Relaxed structures: BeZnS2

Films of BeZnS2 with (110) faces were cut to different thicknesses. Each has the bulk's composition, and bare surfaces. The in-plane lattice was held at the bulk's, and all atoms relaxed.

BeZnS2 (I-42d), relaxed in HSE06 (VASP):
{"group": "I-42d", "cell": {"a": 5.161, "c": 10.116}, "sites": [["Be", "4b", 0, 0, 0.5], ["S", "8d", 0.2131, 0.75, 0.625], ["Zn", "4a", 0, 0, 0]]}

BeZnS2 (I-42d), relaxed in PBEsol (GPAW):
{"group": "I-42d", "cell": {"a": 5.123, "c": 10.086}, "sites": [["Be", "4b", 0, 0, 0.5], ["S", "8d", 0.2163, 0.75, 0.625], ["Zn", "4a", 0, 0, 0]]}

The (110) surface of BeZnS2 (I-42d), 3.6 Å film, relaxed in HSE06 (VASP):
8
Lattice="6.2368 0.0111 0 -1.9762 5.9155 0 0 0 15.0611" pbc="T T F"
S 3.281 1.974 6.344
S -0.759 5.2 6.676
Be 2.99 0.158 7.184
Zn 5.062 3.045 7.243
Zn 1.943 3.04 7.818
Be 6.109 0.164 7.877
S 2.359 5.205 8.386
S 0.163 1.968 8.717

The (110) surface of BeZnS2 (I-42d), 3.6 Å film, relaxed in PBEsol (GPAW):
8
Lattice="6.209 -0.0028 0 -1.9805 5.8847 0 0 0 15.0611" pbc="T T F"
S 3.275 1.966 6.344
S -0.777 5.159 6.648
Be 2.967 0.149 7.199
Zn 5.04 3.018 7.263
Zn 1.935 3.02 7.798
Be 6.072 0.148 7.862
S 2.327 5.157 8.413
S 0.17 1.967 8.717

The (110) surface of BeZnS2 (I-42d), 3.6 Å film, relaxed in r2SCAN (VASP):
8
Lattice="6.2408 -0.0002 0 -1.9882 5.9156 0 0 0 15.0611" pbc="T T F"
S 3.287 1.975 6.355
S -0.774 5.189 6.675
Be 2.988 0.151 7.188
Zn 5.061 3.037 7.255
Zn 1.94 3.038 7.806
Be 6.109 0.151 7.873
S 2.347 5.189 8.386
S 0.166 1.975 8.706

The (110) surface of BeZnS2 (I-42d), 5.4 Å film, relaxed in HSE06 (VASP):
12
Lattice="6.2368 0.0111 0 -1.9762 5.9155 0 0 0 16.8712" pbc="T T F"
S 3.163 2.073 6.394
S -0.843 5.317 6.645
Zn 5.103 3.098 6.939
Be 2.985 0.159 6.961
S 2.344 5.196 8.245
Zn 2.272 2.862 8.436
Be -1.863 5.834 8.436
S 0.082 2.049 8.626
Zn 2.95 0.102 9.932
Be 5.061 3.047 9.91
S -1.048 5.032 10.227
S 3.303 2.268 10.477

The (110) surface of BeZnS2 (I-42d), 5.4 Å film, relaxed in PBEsol (GPAW):
12
Lattice="6.209 -0.0028 0 -1.9805 5.8847 0 0 0 16.8712" pbc="T T F"
S 3.143 2.066 6.401
S -0.866 5.281 6.631
Be 2.969 0.144 6.975
Zn 5.061 3.075 6.986
S 2.325 5.14 8.256
Zn 2.275 2.825 8.436
Be -1.861 5.799 8.436
S 0.097 2.04 8.615
Zn 2.926 0.105 9.885
Be 5.037 3.022 9.896
S -1.053 5.021 10.24
S 3.271 2.245 10.47

The (110) surface of BeZnS2 (I-42d), 5.4 Å film, relaxed in r2SCAN (VASP):
12
Lattice="6.2408 -0.0002 0 -1.9882 5.9156 0 0 0 16.8712" pbc="T T F"
S 3.163 2.07 6.406
S -0.858 5.298 6.637
Be 2.981 0.146 6.959
Zn 5.092 3.084 6.965
S 2.33 5.179 8.249
Zn 2.269 2.855 8.436
Be -1.874 5.833 8.436
S 0.086 2.057 8.622
Zn 2.952 0.106 9.906
Be 5.063 3.043 9.913
S -1.043 5.041 10.234
S 3.298 2.258 10.465

The (110) surface of BeZnS2 (I-42d), 7.2 Å film, relaxed in HSE06 (VASP):
16
Lattice="6.2368 0.0111 0 -1.9762 5.9155 0 0 0 18.6814" pbc="T T F"
S 3.14 2.059 6.37
S -0.858 5.307 6.607
Be 2.945 0.17 7.031
Zn 5.051 3.104 6.974
Zn 2.199 2.879 8.325
S 2.311 5.222 8.309
Be -1.891 5.865 8.333
S 0.039 2.053 8.607
S -0.949 5.011 10.074
Be -0.903 2.907 10.349
S 3.299 2.265 10.373
Zn 1.211 5.837 10.356
Zn 6.04 0.146 11.707
Be 1.957 3.128 11.65
S 0.13 2.349 12.075
S 2.151 5.016 12.311

The (110) surface of BeZnS2 (I-42d), 7.2 Å film, relaxed in PBEsol (GPAW):
16
Lattice="6.209 -0.0028 0 -1.9805 5.8847 0 0 0 18.6814" pbc="T T F"
S 3.118 2.055 6.384
S -0.879 5.27 6.596
Zn 5.009 3.082 7.02
Be 2.925 0.162 7.058
Zn 2.197 2.852 8.335
S 2.29 5.173 8.331
Be -1.889 5.829 8.337
S 0.049 2.047 8.605
S -0.942 4.99 10.076
Be -0.899 2.887 10.344
Zn 1.207 5.794 10.347
S 3.28 2.231 10.35
Be 1.935 3.104 11.624
Zn 6 0.14 11.661
S 0.111 2.328 12.085
S 2.127 4.998 12.297

The (110) surface of BeZnS2 (I-42d), 7.2 Å film, relaxed in r2SCAN (VASP):
16
Lattice="6.2408 -0.0002 0 -1.9882 5.9156 0 0 0 18.6814" pbc="T T F"
S 3.142 2.061 6.388
S -0.871 5.291 6.6
Be 2.942 0.163 7.035
Zn 5.043 3.095 7.002
Zn 2.2 2.876 8.33
S 2.296 5.209 8.317
Be -1.903 5.865 8.327
S 0.045 2.06 8.601
S -0.949 5.017 10.08
S 3.29 2.251 10.365
Be -0.908 2.907 10.354
Zn 1.206 5.834 10.351
Be 1.948 3.121 11.647
Zn 6.037 0.137 11.679
S 0.124 2.334 12.081
S 2.148 5.019 12.294
